Relaxed structures: Co3Pd2Ni3

Films of Co3Pd2Ni3 with (11-20) faces were cut to different thicknesses. Each has the bulk's composition, and bare surfaces. The in-plane lattice was held at the bulk's, and all atoms relaxed.

Co3Pd2Ni3 (R3m), spin-polarized, relaxed in PBEsol:
{"group": "R3m", "cell": {"a": 2.559, "c": 49.24}, "sites": [["Co", "3a", 0, 0, 0.0045], ["Co", "3a", 0, 0, 0.1233], ["Co", "3a", 0, 0, 0.3765], ["Ni", "3a", 0, 0, 0.25], ["Ni", "3a", 0, 0, 0.4956], ["Ni", "3a", 0, 0, 0.7501], ["Pd", "3a", 0, 0, 0.6271], ["Pd", "3a", 0, 0, 0.873]]}

The (11-20) surface of Co3Pd2Ni3 (R3m), 3.8 Å film, spin-polarized, relaxed in r2SCAN:
24
Lattice="16.6173 0.0008 0 -0.4005 4.4492 0 0 0 15.5591" pbc="T T F"
Pd 14.556 0.549 6.387
Pd 10.192 1.633 6.387
Ni 12.141 3.313 6.578
Ni 7.753 4.393 6.646
Ni 4.043 1.147 6.659
Co -0.047 2.227 6.666
Co 5.951 2.757 6.687
Co 1.751 3.984 6.695
Co 6.135 0.561 7.78
Ni 12.349 1.09 7.78
Co 2.004 1.8 7.78
Ni 8.014 2.184 7.78
Pd 14.337 2.77 7.78
Ni 3.882 3.37 7.78
Pd 9.983 3.858 7.78
Co -0.308 4.432 7.78
Ni 4.043 1.147 8.9
Co -0.047 2.227 8.893
Co 5.951 2.757 8.872
Co 1.751 3.984 8.864
Ni 7.753 4.393 8.913
Ni 12.141 3.313 8.981
Pd 14.556 0.549 9.172
Pd 10.192 1.633 9.172

The (11-20) surface of Co3Pd2Ni3 (R3m), 3.8 Å film, spin-polarized, relaxed in PBEsol:
24
Lattice="16.4796 0 0 -0.3974 4.4146 0 0 0 15.5591" pbc="T T F"
Pd 14.449 0.581 6.404
Pd 10.095 1.606 6.406
Ni 12.051 3.299 6.637
Ni 7.676 4.361 6.644
Ni 4.023 1.122 6.654
Co -0.026 2.25 6.663
Co 5.884 2.748 6.689
Co 1.736 3.899 6.68
Co 0.121 0.019 7.78
Co 6.064 0.543 7.78
Ni 12.268 1.087 7.78
Co 1.965 1.735 7.78
Ni 7.926 2.15 7.78
Pd 14.239 2.782 7.78
Ni 3.826 3.316 7.78
Pd 9.879 3.817 7.78
Ni 4.023 1.122 8.905
Co -0.026 2.25 8.896
Co 5.884 2.748 8.87
Ni 12.051 3.299 8.922
Co 1.736 3.899 8.879
Ni 7.676 4.361 8.915
Pd 14.449 0.581 9.155
Pd 10.095 1.606 9.153

The (11-20) surface of Co3Pd2Ni3 (R3m), 5.1 Å film, spin-polarized, relaxed in r2SCAN:
32
Lattice="16.6173 0.0008 0 -0.4005 4.4492 0 0 0 16.8386" pbc="T T F"
Pd 14.549 0.618 6.303
Pd 10.181 1.591 6.302
Ni 12.154 3.32 6.575
Ni 4.065 1.136 6.736
Ni 7.77 4.34 6.733
Co -0.081 2.281 6.771
Co 5.952 2.732 6.791
Co 1.767 3.999 6.795
Co 0.093 0.078 7.697
Ni 12.343 1.101 7.696
Ni 8.04 2.119 7.693
Pd 14.301 2.84 7.717
Ni 3.865 3.356 7.72
Pd 10.022 3.811 7.716
Co 6.145 0.523 7.752
Co 1.951 1.756 7.751
Pd 14.502 0.616 9.121
Ni 4.065 1.131 9.119
Pd 10.222 1.587 9.123
Co -0.107 2.303 9.142
Co 5.945 2.747 9.086
Ni 12.142 3.325 9.143
Co 1.751 3.98 9.087
Ni 7.84 4.343 9.146
Co 6.153 0.507 10.048
Co 1.968 1.774 10.044
Co 0.12 0.056 10.068
Ni 7.97 2.116 10.105
Ni 3.864 3.36 10.103
Ni 12.354 1.095 10.263
Pd 14.349 2.843 10.535
Pd 9.981 3.816 10.536

The (11-20) surface of Co3Pd2Ni3 (R3m), 5.1 Å film, spin-polarized, relaxed in PBEsol:
32
Lattice="16.4796 0 0 -0.3974 4.4146 0 0 0 16.8386" pbc="T T F"
Pd 14.476 0.61 6.337
Pd 10.084 1.602 6.335
Ni 12.052 3.321 6.697
Ni 7.682 4.307 6.718
Ni 4.023 1.105 6.751
Co -0.051 2.299 6.751
Co 5.882 2.712 6.772
Co 1.756 3.909 6.765
Co 0.116 0.091 7.728
Ni 12.254 1.104 7.699
Ni 7.935 2.107 7.706
Pd 14.213 2.804 7.718
Ni 3.828 3.313 7.718
Pd 9.893 3.814 7.731
Co 6.093 0.507 7.766
Co 1.944 1.713 7.769
Pd 14.412 0.596 9.12
Ni 4.026 1.105 9.121
Pd 10.092 1.607 9.108
Co -0.082 2.298 9.111
Co 5.894 2.715 9.073
Ni 12.055 3.311 9.14
Co 1.745 3.92 9.069
Ni 7.736 4.314 9.133
Co 0.147 0.092 10.087
Co 6.08 0.505 10.067
Ni 12.25 1.114 10.142
Co 1.954 1.702 10.073
Ni 7.881 2.1 10.121
Ni 3.824 3.312 10.087
Pd 14.277 2.817 10.501
Pd 9.885 3.809 10.504

The (11-20) surface of Co3Pd2Ni3 (R3m), 6.4 Å film, spin-polarized, relaxed in r2SCAN:
40
Lattice="16.6173 0.0008 0 -0.4005 4.4492 0 0 0 18.1181" pbc="T T F"
Pd 14.581 0.591 6.293
Pd 10.164 1.603 6.292
Ni 12.143 3.319 6.546
Co -0.013 2.273 6.729
Ni 7.723 4.366 6.704
Ni 4.062 1.13 6.753
Co 5.925 2.753 6.777
Co 1.772 3.982 6.778
Pd 14.334 2.818 7.639
Pd 9.978 3.828 7.642
Ni 12.351 1.101 7.655
Co 0.107 0.051 7.765
Co 6.136 0.517 7.818
Co 1.993 1.758 7.827
Ni 8.001 2.151 7.761
Ni 3.859 3.345 7.793
Pd 14.481 0.594 9.059
Ni 4.064 1.126 9.059
Pd 10.242 1.605 9.059
Co -0.069 2.326 9.059
Co 5.982 2.739 9.059
Ni 12.142 3.33 9.059
Co 1.724 3.959 9.059
Ni 7.794 4.372 9.059
Co 6.136 0.517 10.3
Co 1.993 1.758 10.291
Ni 3.859 3.345 10.326
Co 0.107 0.051 10.353
Ni 8.001 2.151 10.357
Ni 12.351 1.101 10.464
Pd 14.334 2.818 10.479
Pd 9.978 3.828 10.476
Co 5.925 2.753 11.341
Co 1.772 3.982 11.34
Ni 4.062 1.13 11.365
Co -0.013 2.273 11.389
Ni 7.723 4.366 11.414
Ni 12.143 3.319 11.572
Pd 14.581 0.591 11.825
Pd 10.164 1.603 11.826

The (11-20) surface of Co3Pd2Ni3 (R3m), 6.4 Å film, spin-polarized, relaxed in PBEsol:
40
Lattice="16.4796 0 0 -0.3974 4.4146 0 0 0 18.1181" pbc="T T F"
Pd 14.503 0.582 6.321
Pd 10.057 1.623 6.327
Ni 4.02 1.108 6.749
Co -0.01 2.254 6.725
Ni 12.052 3.305 6.673
Ni 7.642 4.358 6.708
Co 5.861 2.74 6.773
Co 1.767 3.891 6.765
Ni 12.265 1.097 7.688
Pd 14.241 2.784 7.654
Pd 9.876 3.834 7.66
Co 0.141 0.048 7.783
Co 6.069 0.53 7.824
Co 1.955 1.709 7.814
Ni 7.914 2.152 7.763
Ni 3.825 3.308 7.795
Pd 14.386 0.576 9.059
Ni 4.023 1.11 9.059
Pd 10.13 1.623 9.059
Co -0.061 2.259 9.059
Co 5.922 2.724 9.059
Ni 12.051 3.309 9.059
Co 1.728 3.892 9.059
Ni 7.71 4.362 9.059
Co 0.141 0.048 10.335
Co 6.069 0.53 10.294
Co 1.955 1.709 10.304
Ni 3.825 3.308 10.323
Ni 12.265 1.097 10.431
Ni 7.914 2.152 10.355
Pd 14.241 2.784 10.465
Pd 9.876 3.834 10.458
Co 5.861 2.74 11.346
Ni 4.02 1.108 11.37
Co -0.01 2.254 11.394
Ni 12.052 3.305 11.445
Co 1.767 3.891 11.353
Ni 7.642 4.358 11.41
Pd 14.503 0.582 11.798
Pd 10.057 1.623 11.791
